Relaxed structures: Sc2InN3

In Sc2InN3, every In atom was replaced by Al or Ga. Each began in the structure of Sc2InN3, and the atoms and the lattice relaxed within its symmetry.

Sc2AlN3 (I4/mmm), relaxed in LDA (GPAW):
{"group": "I4/mmm", "cell": {"a": 3.065, "c": 12.84}, "sites": [["Al", "2a", 0, 0, 0], ["N", "2b", 0, 0, 0.5], ["N", "4e", 0, 0, 0.1601], ["Sc", "4e", 0, 0, 0.3368]]}

Sc2GaN3 (I4/mmm), held on the lattice of Sc2InN3, relaxed in PBE (VASP):
{"group": "I4/mmm", "cell": {"a": 3.236, "c": 13.835}, "sites": [["Ga", "2a", 0, 0, 0], ["N", "2b", 0, 0, 0.5], ["N", "4e", 0, 0, 0.1634], ["Sc", "4e", 0, 0, 0.3385]]}

Sc2GaN3 (I4/mmm), held on the lattice of Sc2InN3, relaxed in LDA (GPAW):
{"group": "I4/mmm", "cell": {"a": 3.166, "c": 13.529}, "sites": [["Ga", "2a", 0, 0, 0], ["N", "2b", 0, 0, 0.5], ["N", "4e", 0, 0, 0.1641], ["Sc", "4e", 0, 0, 0.3376]]}
